Relaxed structures: SrMg2H6

In SrMg2H6, a fraction x of the Mg atoms was replaced by Cd. Every composition used one cell of 9 atoms with 2 of these sites, and the atoms and the lattice relaxed.

SrMg2H6 (P-31m), relaxed in r2SCAN (our DFT code):
{"group": "P-31m", "cell": {"a": 5.138, "c": 5.114}, "sites": [["H", "6k", 0, 0.3746, 0.2895], ["Mg", "2d", "1/3", "2/3", 0.5], ["Sr", "1a", 0, 0, 0]]}

SrMg2H6 (P-31m), relaxed in SCAN+rVV10 (VASP):
{"group": "P-31m", "cell": {"a": 5.111, "c": 5.079}, "sites": [["H", "6k", 0, 0.3759, 0.2886], ["Mg", "2d", "1/3", "2/3", 0.5], ["Sr", "1a", 0, 0, 0]]}

SrMg2H6 (P-31m), relaxed in r2SCAN+D4 (our DFT code):
{"group": "P-31m", "cell": {"a": 5.118, "c": 5.083}, "sites": [["H", "6k", 0, 0.375, 0.2886], ["Mg", "2d", "1/3", "2/3", 0.5], ["Sr", "1a", 0, 0, 0]]}

SrMgCdH6 (P312), unstable to distortion according to a learned potential, relaxed in PBEsol (our DFT code):
{"group": "P312", "cell": {"a": 5.181, "c": 5.115}, "sites": [["Cd", "1d", "1/3", "2/3", 0.5], ["H", "6l", 0.375, 0.0066, 0.2815], ["Mg", "1f", "2/3", "1/3", 0.5], ["Sr", "1a", 0, 0, 0]]}

SrMgCdH6 (P312), unstable to distortion according to a learned potential, relaxed in SCAN+rVV10 (VASP):
{"group": "P312", "cell": {"a": 5.187, "c": 5.137}, "sites": [["Cd", "1d", "1/3", "2/3", 0.5], ["H", "6l", 0.3768, 0.0093, 0.2835], ["Mg", "1f", "2/3", "1/3", 0.5], ["Sr", "1a", 0, 0, 0]]}

SrCd2H6 (P-31m), unstable to distortion according to a learned potential, relaxed in PBEsol (our DFT code):
{"group": "P-31m", "cell": {"a": 5.26, "c": 5.15}, "sites": [["Cd", "2d", "1/3", "2/3", 0.5], ["H", "6k", 0, 0.3671, 0.2797], ["Sr", "1a", 0, 0, 0]]}

SrCd2H6 (P-31m), unstable to distortion according to a learned potential, relaxed in SCAN+rVV10 (VASP):
{"group": "P-31m", "cell": {"a": 5.271, "c": 5.198}, "sites": [["Cd", "2d", "1/3", "2/3", 0.5], ["H", "6k", 0, 0.3667, 0.2801], ["Sr", "1a", 0, 0, 0]]}
